Relaxed structures: Mn2V2O7

In Mn2V2O7, a fraction x of the V atoms was replaced by P. Every composition used one cell of 11 atoms with 2 of these sites, and the atoms and the lattice relaxed.

Mn2VPO7 (Cm), spin-polarized, relaxed in PBEsol:
{"group": "Cm", "cell": {"a": 6.358, "b": 8.511, "c": 4.818, "beta": 102.65}, "sites": [["Mn", "4b", 0.4955, 0.3092, 0.0024], ["O", "2a", 0.0241, 0.5, 0.5373], ["O", "2a", 0.1158, 0, 0.2406], ["O", "2a", 0.4188, 0.5, 0.6693], ["O", "4b", 0.2274, 0.3507, 0.2242], ["O", "4b", 0.262, 0.1704, 0.798], ["P", "2a", 0.2233, 0.5, 0.4059], ["V", "2a", 0.2481, 0, 0.5977]]}

Mn2P2O7 (C2/m), spin-polarized, not the ground state, relaxed in PBEsol:
{"group": "C2/m", "cell": {"a": 6.618, "b": 8.536, "c": 4.544, "beta": 102.95}, "sites": [["Mn", "4g", 0, 0.1917, 0], ["O", "2d", 0, 0.5, 0.5], ["O", "4i", 0.123, 0, 0.2899], ["O", "8j", 0.2262, 0.3508, 0.2229], ["P", "4i", 0.2179, 0.5, 0.4077]]}
